VWCrN3 (P3m1)

VWCrN3 was derived from TaWCrN3 (P3m1; itself made from WN by substitution) by replacing Ta by V.

How was it computed?
r2SCAN: meta-GGA DFT (VASP), gave the structure
PBEsol: plane-wave DFT (VASP), relaxed for itself
MACE-MPA-0: machine-learned potential, relaxed for itself

Computing times, on virtual CPUs of a shared Intel Xeon server
Method | k-points | One run
r2SCAN (VASP) | 16×16×5 | 2.5 min on 2 CPUs
PBEsol (VASP) | 16×16×5 | 2.1 min on 1 CPU
r2SCAN+rVV10 (VASP) | 16×16×5 | 3.2 min on 2 CPUs
MACE-MPA-0 | n/a | under 1 s on 1 CPU
One run is the wall time to compute the 6-atom cell from scratch, at fixed geometry with those k-points, plus any analysis of its bands, orbitals and charges, which differs between methods.

The properties listed below are for a state with no moment on Cr. The density of states is a broadened average over interpolated bands, and can be 20% or more from the value at the Fermi level itself.

Where are the atoms?
{"space_group": "P3m1 (No. 156)", "abc_angstrom": [2.788, 2.788, 8.05], "angles": [90, 90, 120], "sites": [["N", "1a", 0, 0, 0.0012], ["N", "1a", 0, 0, 0.3255], ["N", "1a", 0, 0, 0.6724], ["Cr", "1b", 0.3333, 0.6667, 0.16], ["V", "1b", 0.3333, 0.6667, 0.8426], ["W", "1b", 0.3333, 0.6667, 0.4983]]}

What is known of its stability?
At 0 K, MACE-MPA-0 finds no imaginary vibration in a supercell of 24 atoms.

What does the calculation predict?
Method | Formation energy (eV/atom) | Volume per atom (Å³) | Bulk modulus (GPa) | Density of states at E_F (states/eV per atom)
r2SCAN | −0.690 | 9.03 | n/a | 0.63
PBEsol | −0.823 | 8.85 | n/a | 0.60
MACE-MPA-0 | −0.572 | 9.03 | 290 | n/a

It has no band gap in r2SCAN, and the states at the Fermi level are mainly Cr d and V d.